Relaxed structures: MnSnBi

Biaxial strain was applied to MnSnBi in the (010) plane. Positive strain is tensile. Indices refer to the conventional cell of the ordered crystal (Fmmm). On the tetragonal axes of the simpler crystal in which Sn and Bi aren't told apart, (010) is of the type {110}. The atoms and the rest of the lattice relaxed, so that the only stress is the imposed one.

MnSnBi (Fmmm), spin-polarized, relaxed in LDA (CP2K):
{"group": "Fmmm", "cell": {"a": 5.486, "b": 9.576, "c": 9.588}, "sites": [["Bi", "8h", 0, 0.1608, 0], ["Mn", "8f", 0.25, 0.25, 0.25], ["Sn", "8i", 0, 0, 0.3349]]}

MnSnBi (Fmmm), -0.75% biaxial strain in the (010) plane, spin-polarized, relaxed in PBE (VASP):
{"group": "Fmmm", "cell": {"a": 5.577, "b": 9.803, "c": 9.858}, "sites": [["Bi", "8i", 0, 0, 0.1615], ["Mn", "8f", 0.25, 0.25, 0.25], ["Sn", "8h", 0, 0.1658, 0.5]]}

MnSnBi (Fmmm), -0.75% biaxial strain in the (010) plane, spin-polarized, relaxed in LDA (CP2K):
{"group": "Fmmm", "cell": {"a": 5.446, "b": 9.513, "c": 9.627}, "sites": [["Bi", "8i", 0, 0, 0.1603], ["Mn", "8f", 0.25, 0.25, 0.25], ["Sn", "8h", 0, 0.1645, 0.5]]}

MnSnBi (Fmmm), -1.5% biaxial strain in the (010) plane, spin-polarized, relaxed in PBE (VASP):
{"group": "Fmmm", "cell": {"a": 5.535, "b": 9.728, "c": 9.915}, "sites": [["Bi", "8i", 0, 0, 0.1609], ["Mn", "8f", 0.25, 0.25, 0.25], ["Sn", "8h", 0, 0.1652, 0.5]]}

MnSnBi (Fmmm), -1.5% biaxial strain in the (010) plane, spin-polarized, relaxed in LDA (CP2K):
{"group": "Fmmm", "cell": {"a": 5.405, "b": 9.442, "c": 9.683}, "sites": [["Bi", "8i", 0, 0, 0.1598], ["Mn", "8f", 0.25, 0.25, 0.25], ["Sn", "8h", 0, 0.1639, 0.5]]}

MnSnBi (Fmmm), -2.25% biaxial strain in the (010) plane, spin-polarized, relaxed in PBE (VASP):
{"group": "Fmmm", "cell": {"a": 5.492, "b": 9.654, "c": 9.978}, "sites": [["Bi", "8i", 0, 0, 0.1605], ["Mn", "8f", 0.25, 0.25, 0.25], ["Sn", "8h", 0, 0.1646, 0.5]]}

MnSnBi (Fmmm), -2.25% biaxial strain in the (010) plane, spin-polarized, relaxed in LDA (CP2K):
{"group": "Fmmm", "cell": {"a": 5.364, "b": 9.37, "c": 9.743}, "sites": [["Bi", "8i", 0, 0, 0.1594], ["Mn", "8f", 0.25, 0.25, 0.25], ["Sn", "8h", 0, 0.1634, 0.5]]}

MnSnBi (Fmmm), -2.25% biaxial strain in the (010) plane, other dimensions held, spin-polarized, relaxed in PBE (VASP):
{"group": "Fmmm", "cell": {"a": 5.492, "b": 9.654, "c": 9.804}, "sites": [["Bi", "8i", 0, 0, 0.1608], ["Mn", "8f", 0.25, 0.25, 0.25], ["Sn", "8h", 0, 0.1647, 0.5]]}

MnSnBi (Fmmm), -2.25% biaxial strain in the (010) plane, other dimensions held, spin-polarized, relaxed in LDA (CP2K):
{"group": "Fmmm", "cell": {"a": 5.364, "b": 9.37, "c": 9.575}, "sites": [["Bi", "8i", 0, 0, 0.1597], ["Mn", "8f", 0.25, 0.25, 0.25], ["Sn", "8h", 0, 0.1635, 0.5]]}
